Relaxed structures: W5Ag2

Films of W5Ag2 were cut with (100) or (110) faces. Each has the bulk's composition, and bare surfaces. Indices refer to the conventional cell of the ordered crystal (C2/m). On the cubic axes of the simpler crystal in which Ag and W aren't told apart, (100) is of the type {211} and (110) is of the type {431}. The in-plane lattice was held at the bulk's, and all atoms relaxed.

W5Ag2 (C2/m), relaxed in PBEsol:
{"group": "C2/m", "cell": {"a": 18.491, "b": 4.498, "c": 2.694, "beta": 95.26}, "sites": [["Ag", "4i", 0.2158, 0.5, 0.1204], ["W", "2a", 0, 0, 0], ["W", "4i", 0.0696, 0.5, 0.7012], ["W", "4i", 0.1363, 0, 0.4141]]}

The (100) surface of W5Ag2 (C2/m), 9.2 Å film, relaxed in r2SCAN:
7
Lattice="4.5158 0 0 0 2.7094 0 0 0 20.9472" pbc="T T F"
Ag 0 2.167 6.45
W 2.258 0.975 7.982
W 0 0.067 9.179
W 2.258 1.861 10.474
W 0 0.945 11.768
W 2.258 0.037 12.965
Ag 0 1.554 14.497

The (100) surface of W5Ag2 (C2/m), 9.2 Å film, relaxed in PBEsol:
7
Lattice="4.4982 0 0 0 2.6943 0 0 0 20.9472" pbc="T T F"
Ag 0 2.147 6.493
W 2.249 0.963 7.981
W 0 0.061 9.186
W 2.249 1.85 10.474
W 0 0.946 11.761
W 2.249 0.044 12.966
Ag 0 1.554 14.454

The (110) surface of W5Ag2 (C2/m), 8.7 Å film, relaxed in r2SCAN:
14
Lattice="2.7094 -0.0098 0 -0.883 9.5641 0 0 0 21.1322" pbc="T T F"
W 1.681 0.827 6.825
Ag 0.182 3.45 6.889
W 0.924 6.086 7.88
W 1.812 8.486 8.34
W 0.91 1.442 9.074
Ag 2.112 4.008 9.501
W 0.05 6.691 10.247
W 0.905 9.195 10.885
Ag 2.436 2.305 11.632
W 0.928 4.881 12.058
W 1.852 7.391 12.792
W 0.914 0.237 13.252
Ag 1.656 2.873 14.243
W 0.157 5.496 14.307

The (110) surface of W5Ag2 (C2/m), 8.7 Å film, relaxed in PBEsol:
14
Lattice="2.6943 -0.0007 0 -0.8463 9.4779 0 0 0 21.1322" pbc="T T F"
W 1.653 0.833 6.834
Ag 0.145 3.418 6.916
W 0.953 6.012 7.89
W 1.835 8.416 8.349
W 0.891 1.452 9.082
Ag 2.131 3.986 9.515
W 0.068 6.629 10.252
W 0.934 9.122 10.88
Ag 2.412 2.287 11.617
W 0.957 4.821 12.05
W 1.862 7.335 12.783
W 0.896 0.262 13.242
Ag 1.704 2.855 14.216
W 0.196 5.44 14.299
